Relaxed structures: Cd2Hg2ZnSe5

Biaxial strain was applied to Cd2Hg2ZnSe5 in the (001) plane. Positive strain is tensile. Indices refer to the conventional cell of the ordered crystal (Cm). The atoms and the rest of the lattice relaxed, so that the only stress is the imposed one.

Cd2Hg2ZnSe5 (Cm), relaxed in SG4 (VASP):
{"group": "Cm", "cell": {"a": 14.097, "b": 4.248, "c": 10.432, "beta": 119.28}, "sites": [["Cd", "2a", 0.1043, 0.5, 0.4116], ["Cd", "2a", 0.4942, 0.5, 0.9967], ["Hg", "2a", 0.2966, 0.5, 0.1884], ["Hg", "2a", 0.4063, 0, 0.6048], ["Se", "2a", 0.0037, 0, 0.2551], ["Se", "2a", 0.1135, 0.5, 0.6706], ["Se", "2a", 0.1925, 0, 0.0296], ["Se", "2a", 0.3024, 0.5, 0.4465], ["Se", "2a", 0.3871, 0, 0.8468], ["Zn", "2a", 0.1993, 0, 0.7999]]}

Cd2Hg2ZnSe5 (Cm), relaxed in LC-ωPBE (our DFT code):
{"group": "Cm", "cell": {"a": 13.97, "b": 4.203, "c": 10.335, "beta": 119.22}, "sites": [["Cd", "2a", 0.1037, 0.5, 0.4109], ["Cd", "2a", 0.4949, 0.5, 0.9964], ["Hg", "2a", 0.297, 0.5, 0.1898], ["Hg", "2a", 0.4059, 0, 0.604], ["Se", "2a", 0.0029, 0, 0.2542], ["Se", "2a", 0.1121, 0.5, 0.6695], ["Se", "2a", 0.194, 0, 0.0319], ["Se", "2a", 0.3025, 0.5, 0.447], ["Se", "2a", 0.3876, 0, 0.846], ["Zn", "2a", 0.1995, 0, 0.8003]]}

Cd2Hg2ZnSe5 (Cm), -1.5% biaxial strain in the (001) plane, relaxed in r2SCAN (our DFT code):
{"group": "Cm", "cell": {"a": 13.974, "b": 4.208, "c": 10.542, "beta": 117.77}, "sites": [["Cd", "2a", 0.1033, 0.5, 0.4119], ["Cd", "2a", 0.4941, 0.5, 0.9979], ["Hg", "2a", 0.296, 0.5, 0.1892], ["Hg", "2a", 0.4059, 0, 0.6057], ["Se", "2a", 0.0043, 0, 0.2544], ["Se", "2a", 0.114, 0.5, 0.6698], ["Se", "2a", 0.193, 0, 0.0284], ["Se", "2a", 0.3027, 0.5, 0.4458], ["Se", "2a", 0.3877, 0, 0.8472], ["Zn", "2a", 0.199, 0, 0.7997]]}

Cd2Hg2ZnSe5 (Cm), -1.5% biaxial strain in the (001) plane, relaxed in PBEsol (our DFT code):
{"group": "Cm", "cell": {"a": 13.867, "b": 4.178, "c": 10.461, "beta": 117.82}, "sites": [["Cd", "2a", 0.1033, 0.5, 0.4117], ["Cd", "2a", 0.4944, 0.5, 0.9981], ["Hg", "2a", 0.2961, 0.5, 0.1893], ["Hg", "2a", 0.4054, 0, 0.6055], ["Se", "2a", 0.0043, 0, 0.2545], ["Se", "2a", 0.1135, 0.5, 0.6692], ["Se", "2a", 0.1933, 0, 0.0291], ["Se", "2a", 0.3027, 0.5, 0.4458], ["Se", "2a", 0.3881, 0, 0.8472], ["Zn", "2a", 0.1988, 0, 0.7995]]}

Cd2Hg2ZnSe5 (Cm), -1.5% biaxial strain in the (001) plane, relaxed in HSE06 (our DFT code):
{"group": "Cm", "cell": {"a": 13.998, "b": 4.218, "c": 10.553, "beta": 117.89}, "sites": [["Cd", "2a", 0.103, 0.5, 0.4109], ["Cd", "2a", 0.4947, 0.5, 0.9976], ["Hg", "2a", 0.2966, 0.5, 0.1903], ["Hg", "2a", 0.4048, 0, 0.6048], ["Se", "2a", 0.0038, 0, 0.2539], ["Se", "2a", 0.1124, 0.5, 0.6683], ["Se", "2a", 0.1943, 0, 0.0312], ["Se", "2a", 0.3028, 0.5, 0.4463], ["Se", "2a", 0.3886, 0, 0.8468], ["Zn", "2a", 0.199, 0, 0.8]]}

Cd2Hg2ZnSe5 (Cm), -1.5% biaxial strain in the (001) plane, relaxed in LC-ωPBE (our DFT code):
{"group": "Cm", "cell": {"a": 13.76, "b": 4.14, "c": 10.379, "beta": 117.79}, "sites": [["Cd", "2a", 0.0052, 0, 0.0024], ["Cd", "2a", 0.3969, 0, 0.5885], ["Hg", "2a", 0.0951, 0.5, 0.3951], ["Hg", "2a", 0.2036, 0, 0.8097], ["Se", "2a", 0.1118, 0.5, 0.154], ["Se", "2a", 0.1969, 0, 0.5539], ["Se", "2a", 0.3053, 0.5, 0.9687], ["Se", "2a", 0.3877, 0, 0.3313], ["Se", "2a", 0.4964, 0.5, 0.7463], ["Zn", "2a", 0.3011, 0.5, 0.2001]]}

Cd2Hg2ZnSe5 (Cm), -1.5% biaxial strain in the (001) plane, relaxed in LDA (SIESTA):
{"group": "Cm", "cell": {"a": 13.75, "b": 4.162, "c": 10.41, "beta": 117.69}, "sites": [["Cd", "2a", 0.1046, 0.5, 0.4127], ["Cd", "2a", 0.4936, 0.5, 0.9999], ["Hg", "2a", 0.2955, 0.5, 0.1864], ["Hg", "2a", 0.4041, 0, 0.6058], ["Se", "2a", 0.0055, 0, 0.2565], ["Se", "2a", 0.1131, 0.5, 0.6685], ["Se", "2a", 0.1923, 0, 0.0285], ["Se", "2a", 0.3038, 0.5, 0.4448], ["Se", "2a", 0.3893, 0, 0.8487], ["Zn", "2a", 0.1982, 0, 0.7982]]}

Cd2Hg2ZnSe5 (Cm), -0.75% biaxial strain in the (001) plane, relaxed in r2SCAN (our DFT code):
{"group": "Cm", "cell": {"a": 14.08, "b": 4.24, "c": 10.519, "beta": 118.5}, "sites": [["Cd", "2a", 0.1036, 0.5, 0.4115], ["Cd", "2a", 0.4942, 0.5, 0.9973], ["Hg", "2a", 0.2962, 0.5, 0.1889], ["Hg", "2a", 0.4064, 0, 0.6054], ["Se", "2a", 0.004, 0, 0.2547], ["Se", "2a", 0.1139, 0.5, 0.6701], ["Se", "2a", 0.1926, 0, 0.0287], ["Se", "2a", 0.3025, 0.5, 0.4463], ["Se", "2a", 0.3873, 0, 0.8472], ["Zn", "2a", 0.1993, 0, 0.7999]]}

Cd2Hg2ZnSe5 (Cm), -0.75% biaxial strain in the (001) plane, relaxed in PBEsol (our DFT code):
{"group": "Cm", "cell": {"a": 13.972, "b": 4.21, "c": 10.437, "beta": 118.55}, "sites": [["Cd", "2a", 0.0055, 0, 0.0025], ["Cd", "2a", 0.3964, 0, 0.5887], ["Hg", "2a", 0.0941, 0.5, 0.3947], ["Hg", "2a", 0.2037, 0, 0.8108], ["Se", "2a", 0.1122, 0.5, 0.1527], ["Se", "2a", 0.1976, 0, 0.5537], ["Se", "2a", 0.307, 0.5, 0.9706], ["Se", "2a", 0.3866, 0, 0.3304], ["Se", "2a", 0.4961, 0.5, 0.7454], ["Zn", "2a", 0.3009, 0.5, 0.2004]]}

Cd2Hg2ZnSe5 (Cm), -0.75% biaxial strain in the (001) plane, relaxed in HSE06 (our DFT code):
{"group": "Cm", "cell": {"a": 14.105, "b": 4.25, "c": 10.532, "beta": 118.6}, "sites": [["Cd", "2a", 0.0053, 0, 0.0029], ["Cd", "2a", 0.3967, 0, 0.5894], ["Hg", "2a", 0.0947, 0.5, 0.3956], ["Hg", "2a", 0.2032, 0, 0.8099], ["Se", "2a", 0.1117, 0.5, 0.1532], ["Se", "2a", 0.1975, 0, 0.5533], ["Se", "2a", 0.306, 0.5, 0.9686], ["Se", "2a", 0.3877, 0, 0.3314], ["Se", "2a", 0.4965, 0.5, 0.7459], ["Zn", "2a", 0.3007, 0.5, 0.1999]]}

Cd2Hg2ZnSe5 (Cm), -0.75% biaxial strain in the (001) plane, relaxed in LC-ωPBE (our DFT code):
{"group": "Cm", "cell": {"a": 13.865, "b": 4.172, "c": 10.356, "beta": 118.5}, "sites": [["Cd", "2a", 0.0051, 0, 0.003], ["Cd", "2a", 0.3966, 0, 0.5888], ["Hg", "2a", 0.0946, 0.5, 0.3956], ["Hg", "2a", 0.2034, 0, 0.81], ["Se", "2a", 0.1121, 0.5, 0.154], ["Se", "2a", 0.1973, 0, 0.5534], ["Se", "2a", 0.3057, 0.5, 0.9684], ["Se", "2a", 0.3878, 0, 0.3309], ["Se", "2a", 0.4968, 0.5, 0.7461], ["Zn", "2a", 0.3008, 0.5, 0.1999]]}

Cd2Hg2ZnSe5 (Cm), -0.75% biaxial strain in the (001) plane, relaxed in LDA (SIESTA):
{"group": "Cm", "cell": {"a": 13.854, "b": 4.194, "c": 10.383, "beta": 118.48}, "sites": [["Cd", "2a", 0.105, 0.5, 0.4122], ["Cd", "2a", 0.4938, 0.5, 0.9992], ["Hg", "2a", 0.2957, 0.5, 0.1862], ["Hg", "2a", 0.4045, 0, 0.6058], ["Se", "2a", 0.0051, 0, 0.2566], ["Se", "2a", 0.1129, 0.5, 0.6687], ["Se", "2a", 0.1921, 0, 0.0288], ["Se", "2a", 0.3036, 0.5, 0.4454], ["Se", "2a", 0.3889, 0, 0.8488], ["Zn", "2a", 0.1983, 0, 0.7981]]}

Cd2Hg2ZnSe5 (Cm), +0.75% biaxial strain in the (001) plane, relaxed in r2SCAN (our DFT code):
{"group": "Cm", "cell": {"a": 14.293, "b": 4.304, "c": 10.478, "beta": 119.99}, "sites": [["Cd", "2a", 0.0059, 0, 0.0041], ["Cd", "2a", 0.3958, 0, 0.5891], ["Hg", "2a", 0.0927, 0.5, 0.3953], ["Hg", "2a", 0.2032, 0, 0.8114], ["Se", "2a", 0.1134, 0.5, 0.1529], ["Se", "2a", 0.198, 0, 0.5528], ["Se", "2a", 0.308, 0.5, 0.9706], ["Se", "2a", 0.3863, 0, 0.3292], ["Se", "2a", 0.4965, 0.5, 0.7449], ["Zn", "2a", 0.3002, 0.5, 0.1996]]}

Cd2Hg2ZnSe5 (Cm), +0.75% biaxial strain in the (001) plane, relaxed in PBEsol (our DFT code):
{"group": "Cm", "cell": {"a": 14.183, "b": 4.273, "c": 10.396, "beta": 120.03}, "sites": [["Cd", "2a", 0.1042, 0.5, 0.4106], ["Cd", "2a", 0.4946, 0.5, 0.9962], ["Hg", "2a", 0.2969, 0.5, 0.1888], ["Hg", "2a", 0.4067, 0, 0.6046], ["Se", "2a", 0.0034, 0, 0.255], ["Se", "2a", 0.1131, 0.5, 0.6702], ["Se", "2a", 0.1924, 0, 0.0301], ["Se", "2a", 0.3019, 0.5, 0.4472], ["Se", "2a", 0.3872, 0, 0.8472], ["Zn", "2a", 0.1996, 0, 0.7999]]}

Cd2Hg2ZnSe5 (Cm), +0.75% biaxial strain in the (001) plane, relaxed in HSE06 (our DFT code):
{"group": "Cm", "cell": {"a": 14.318, "b": 4.315, "c": 10.496, "beta": 120.02}, "sites": [["Cd", "2a", 0.1038, 0.5, 0.4099], ["Cd", "2a", 0.4947, 0.5, 0.996], ["Hg", "2a", 0.2973, 0.5, 0.1898], ["Hg", "2a", 0.4061, 0, 0.6037], ["Se", "2a", 0.0029, 0, 0.2545], ["Se", "2a", 0.1121, 0.5, 0.6692], ["Se", "2a", 0.1934, 0, 0.032], ["Se", "2a", 0.302, 0.5, 0.4475], ["Se", "2a", 0.3877, 0, 0.8468], ["Zn", "2a", 0.1998, 0, 0.8005]]}

Cd2Hg2ZnSe5 (Cm), +0.75% biaxial strain in the (001) plane, relaxed in LC-ωPBE (our DFT code):
{"group": "Cm", "cell": {"a": 14.074, "b": 4.235, "c": 10.316, "beta": 119.95}, "sites": [["Cd", "2a", 0.104, 0.5, 0.4106], ["Cd", "2a", 0.4949, 0.5, 0.9958], ["Hg", "2a", 0.2972, 0.5, 0.1896], ["Hg", "2a", 0.4063, 0, 0.6036], ["Se", "2a", 0.0027, 0, 0.2544], ["Se", "2a", 0.1119, 0.5, 0.6698], ["Se", "2a", 0.1938, 0, 0.0323], ["Se", "2a", 0.3022, 0.5, 0.4475], ["Se", "2a", 0.3873, 0, 0.846], ["Zn", "2a", 0.1997, 0, 0.8005]]}

Cd2Hg2ZnSe5 (Cm), +0.75% biaxial strain in the (001) plane, relaxed in LDA (SIESTA):
{"group": "Cm", "cell": {"a": 14.064, "b": 4.258, "c": 10.335, "beta": 120.13}, "sites": [["Cd", "2a", 0.1056, 0.5, 0.4113], ["Cd", "2a", 0.4942, 0.5, 0.9977], ["Hg", "2a", 0.2962, 0.5, 0.186], ["Hg", "2a", 0.4057, 0, 0.6057], ["Se", "2a", 0.0044, 0, 0.2567], ["Se", "2a", 0.1127, 0.5, 0.6694], ["Se", "2a", 0.1915, 0, 0.0296], ["Se", "2a", 0.3031, 0.5, 0.4465], ["Se", "2a", 0.388, 0, 0.8487], ["Zn", "2a", 0.1986, 0, 0.7984]]}

Cd2Hg2ZnSe5 (Cm), +1.5% biaxial strain in the (001) plane, relaxed in r2SCAN (our DFT code):
{"group": "Cm", "cell": {"a": 14.4, "b": 4.336, "c": 10.461, "beta": 120.75}, "sites": [["Cd", "2a", 0.006, 0, 0.0047], ["Cd", "2a", 0.3955, 0, 0.5894], ["Hg", "2a", 0.0922, 0.5, 0.3957], ["Hg", "2a", 0.2029, 0, 0.8116], ["Se", "2a", 0.1138, 0.5, 0.1531], ["Se", "2a", 0.1982, 0, 0.5524], ["Se", "2a", 0.3083, 0.5, 0.9703], ["Se", "2a", 0.3864, 0, 0.3289], ["Se", "2a", 0.4967, 0.5, 0.7446], ["Zn", "2a", 0.3, 0.5, 0.1993]]}

Cd2Hg2ZnSe5 (Cm), +1.5% biaxial strain in the (001) plane, relaxed in PBEsol (our DFT code):
{"group": "Cm", "cell": {"a": 14.289, "b": 4.305, "c": 10.378, "beta": 120.8}, "sites": [["Cd", "2a", 0.1044, 0.5, 0.4103], ["Cd", "2a", 0.4946, 0.5, 0.9956], ["Hg", "2a", 0.2972, 0.5, 0.1887], ["Hg", "2a", 0.4071, 0, 0.6044], ["Se", "2a", 0.0031, 0, 0.2552], ["Se", "2a", 0.113, 0.5, 0.6705], ["Se", "2a", 0.1921, 0, 0.0304], ["Se", "2a", 0.3017, 0.5, 0.4476], ["Se", "2a", 0.3868, 0, 0.8472], ["Zn", "2a", 0.1998, 0, 0.8001]]}

Cd2Hg2ZnSe5 (Cm), +1.5% biaxial strain in the (001) plane, relaxed in SG4 (VASP):
{"group": "Cm", "cell": {"a": 14.309, "b": 4.311, "c": 10.392, "beta": 120.81}, "sites": [["Cd", "2a", 0.1049, 0.5, 0.4109], ["Cd", "2a", 0.4943, 0.5, 0.9954], ["Hg", "2a", 0.2971, 0.5, 0.1882], ["Hg", "2a", 0.4072, 0, 0.6043], ["Se", "2a", 0.0032, 0, 0.2554], ["Se", "2a", 0.1132, 0.5, 0.6712], ["Se", "2a", 0.1919, 0, 0.0302], ["Se", "2a", 0.302, 0.5, 0.4475], ["Se", "2a", 0.3864, 0, 0.8468], ["Zn", "2a", 0.1997, 0, 0.8001]]}

Cd2Hg2ZnSe5 (Cm), +1.5% biaxial strain in the (001) plane, relaxed in HSE06 (our DFT code):
{"group": "Cm", "cell": {"a": 14.425, "b": 4.347, "c": 10.48, "beta": 120.74}, "sites": [["Cd", "2a", 0.104, 0.5, 0.4097], ["Cd", "2a", 0.4947, 0.5, 0.9954], ["Hg", "2a", 0.2975, 0.5, 0.1896], ["Hg", "2a", 0.4065, 0, 0.6033], ["Se", "2a", 0.0027, 0, 0.2547], ["Se", "2a", 0.112, 0.5, 0.6695], ["Se", "2a", 0.1932, 0, 0.0323], ["Se", "2a", 0.3018, 0.5, 0.4479], ["Se", "2a", 0.3875, 0, 0.8468], ["Zn", "2a", 0.2001, 0, 0.8008]]}

Cd2Hg2ZnSe5 (Cm), +1.5% biaxial strain in the (001) plane, relaxed in LC-ωPBE (our DFT code):
{"group": "Cm", "cell": {"a": 14.179, "b": 4.266, "c": 10.299, "beta": 120.69}, "sites": [["Cd", "2a", 0.1043, 0.5, 0.4103], ["Cd", "2a", 0.4948, 0.5, 0.9952], ["Hg", "2a", 0.2975, 0.5, 0.1894], ["Hg", "2a", 0.4067, 0, 0.6032], ["Se", "2a", 0.0025, 0, 0.2547], ["Se", "2a", 0.1118, 0.5, 0.6701], ["Se", "2a", 0.1935, 0, 0.0327], ["Se", "2a", 0.302, 0.5, 0.4479], ["Se", "2a", 0.3869, 0, 0.846], ["Zn", "2a", 0.1999, 0, 0.8007]]}

Cd2Hg2ZnSe5 (Cm), +1.5% biaxial strain in the (001) plane, relaxed in LDA (SIESTA):
{"group": "Cm", "cell": {"a": 14.169, "b": 4.289, "c": 10.313, "beta": 120.99}, "sites": [["Cd", "2a", 0.106, 0.5, 0.411], ["Cd", "2a", 0.4942, 0.5, 0.9969], ["Hg", "2a", 0.2965, 0.5, 0.1859], ["Hg", "2a", 0.4061, 0, 0.6056], ["Se", "2a", 0.0042, 0, 0.2568], ["Se", "2a", 0.1126, 0.5, 0.6697], ["Se", "2a", 0.1912, 0, 0.03], ["Se", "2a", 0.3029, 0.5, 0.447], ["Se", "2a", 0.3875, 0, 0.8486], ["Zn", "2a", 0.1987, 0, 0.7985]]}

Cd2Hg2ZnSe5 (Cm), +1.5% biaxial strain in the (001) plane, other dimensions held, relaxed in r2SCAN (our DFT code):
{"group": "Cm", "cell": {"a": 14.399, "b": 4.336, "c": 10.535, "beta": 119.6}, "sites": [["Cd", "2a", 0.104, 0.5, 0.4101], ["Cd", "2a", 0.4939, 0.5, 0.9955], ["Hg", "2a", 0.2969, 0.5, 0.1887], ["Hg", "2a", 0.4073, 0, 0.6041], ["Se", "2a", 0.0033, 0, 0.2551], ["Se", "2a", 0.1135, 0.5, 0.6706], ["Se", "2a", 0.1922, 0, 0.0301], ["Se", "2a", 0.302, 0.5, 0.4477], ["Se", "2a", 0.3867, 0, 0.8474], ["Zn", "2a", 0.2, 0, 0.8008]]}

Cd2Hg2ZnSe5 (Cm), +1.5% biaxial strain in the (001) plane, other dimensions held, relaxed in PBEsol (our DFT code):
{"group": "Cm", "cell": {"a": 14.289, "b": 4.305, "c": 10.453, "beta": 119.65}, "sites": [["Cd", "2a", 0.104, 0.5, 0.4098], ["Cd", "2a", 0.4945, 0.5, 0.9958], ["Hg", "2a", 0.297, 0.5, 0.189], ["Hg", "2a", 0.4066, 0, 0.6041], ["Se", "2a", 0.0032, 0, 0.2549], ["Se", "2a", 0.1129, 0.5, 0.67], ["Se", "2a", 0.1927, 0, 0.0308], ["Se", "2a", 0.302, 0.5, 0.4477], ["Se", "2a", 0.3873, 0, 0.8475], ["Zn", "2a", 0.1998, 0, 0.8003]]}

Cd2Hg2ZnSe5 (Cm), +1.5% biaxial strain in the (001) plane, other dimensions held, relaxed in HSE06 (our DFT code):
{"group": "Cm", "cell": {"a": 14.424, "b": 4.347, "c": 10.551, "beta": 119.67}, "sites": [["Cd", "2a", 0.0054, 0, 0.0044], ["Cd", "2a", 0.3964, 0, 0.5908], ["Hg", "2a", 0.094, 0.5, 0.3968], ["Hg", "2a", 0.2026, 0, 0.8101], ["Se", "2a", 0.1121, 0.5, 0.1529], ["Se", "2a", 0.1979, 0, 0.552], ["Se", "2a", 0.3063, 0.5, 0.9673], ["Se", "2a", 0.3882, 0, 0.331], ["Se", "2a", 0.4972, 0.5, 0.7456], ["Zn", "2a", 0.3, 0.5, 0.1991]]}

Cd2Hg2ZnSe5 (Cm), +1.5% biaxial strain in the (001) plane, other dimensions held, relaxed in LC-ωPBE (our DFT code):
{"group": "Cm", "cell": {"a": 14.179, "b": 4.266, "c": 10.372, "beta": 119.58}, "sites": [["Cd", "2a", 0.1038, 0.5, 0.4098], ["Cd", "2a", 0.4947, 0.5, 0.9953], ["Hg", "2a", 0.2974, 0.5, 0.1897], ["Hg", "2a", 0.4062, 0, 0.603], ["Se", "2a", 0.0025, 0, 0.2543], ["Se", "2a", 0.1116, 0.5, 0.6696], ["Se", "2a", 0.1941, 0, 0.0332], ["Se", "2a", 0.3023, 0.5, 0.4479], ["Se", "2a", 0.3874, 0, 0.8462], ["Zn", "2a", 0.1999, 0, 0.8009]]}

Cd2Hg2ZnSe5 (Cm), +1.5% biaxial strain in the (001) plane, other dimensions held, relaxed in LDA (SIESTA):
{"group": "Cm", "cell": {"a": 14.168, "b": 4.289, "c": 10.396, "beta": 119.66}, "sites": [["Cd", "2a", 0.0058, 0, 0.0028], ["Cd", "2a", 0.3948, 0, 0.5896], ["Hg", "2a", 0.0945, 0.5, 0.395], ["Hg", "2a", 0.2038, 0, 0.8136], ["Se", "2a", 0.1117, 0.5, 0.1512], ["Se", "2a", 0.1969, 0, 0.5528], ["Se", "2a", 0.3079, 0.5, 0.9693], ["Se", "2a", 0.3876, 0, 0.3308], ["Se", "2a", 0.496, 0.5, 0.7436], ["Zn", "2a", 0.3011, 0.5, 0.2013]]}
